Computed properties of SrCa4S5 (C2/m)

The starting structure is a calculated one from the Alexandria database (agm006098335).

How was it computed?
We optimised the atoms and lattice with plane-wave HSE06 in our DFT code, keeping the symmetry. For comparison we relaxed it with r2SCAN (our DFT code) and the machine-learned potential PET-MAD-S 1.6.

Computing times, on virtual CPUs of a shared Intel Xeon server
Method | k-points | One run
HSE06 (our DFT code) | 6×6×6 | 2.9 min on 6 CPUs
HSE06 (VASP) | 4×4×4 | not given
r2SCAN (our DFT code) | 6×6×6 | 3.5 min on 1 CPU
mTASK (VASP) | 6×6×6 | not given
PET-MAD-S 1.6 | n/a | under 1 s on 1 CPU
One run is the wall time to compute the 10-atom cell from scratch, at fixed geometry with those k-points, plus any analysis of its bands, orbitals and charges, which differs between methods. Semilocal runs correct the energies, forces and stresses of HSE06 (VASP) for a coarse k-mesh, and a single run's time leaves them out.

The formation energy's elemental references include the S8 molecule.

Where are the atoms?
The crystal is monoclinic (C2/m). Its primitive cell in POSCAR format:
SrCa4S5
1.0
0 -4.0773 0
-6.7635 2.0387 0.0007
-1.8447 2.0387 -8.7014
S Ca Sr
5 4 1
Direct
0 0.5 0.5
0.7971 0.9008 0.6933
0.2029 0.0992 0.3067
0.6044 0.3138 0.895
0.3956 0.6862 0.105
0.8 0.3967 0.2032
0.2 0.6033 0.7968
0.5992 0.797 0.4014
0.4008 0.203 0.5986
0 0 0

What does the calculation predict?
Property | Method and value
Band gap (eV) | HSE06 gives 3.41, r2SCAN gives 2.82
Formation energy (eV/atom) | HSE06 gives −2.321, r2SCAN gives −2.471, PET-MAD-S 1.6 gives −2.483
Volume per atom (Å³) | HSE06 gives 24.00, r2SCAN gives 23.99, PET-MAD-S 1.6 gives 24.10
Bulk modulus (GPa) | PET-MAD-S 1.6 gives 58
Harmonic-mean hole mass (m_e) | r2SCAN gives 0.53
Shear modulus (GPa) | PET-MAD-S 1.6 gives 39

In HSE06 the gap is indirect; the valence edge is mainly S p; the conduction edge is mainly Ca d and Sr d. mTASK in the program VASP disagrees on the band gap, giving 4.31 eV.

What is known of its stability?
At 0 K, PBEsol in our DFT code finds no imaginary vibration at the zone centre.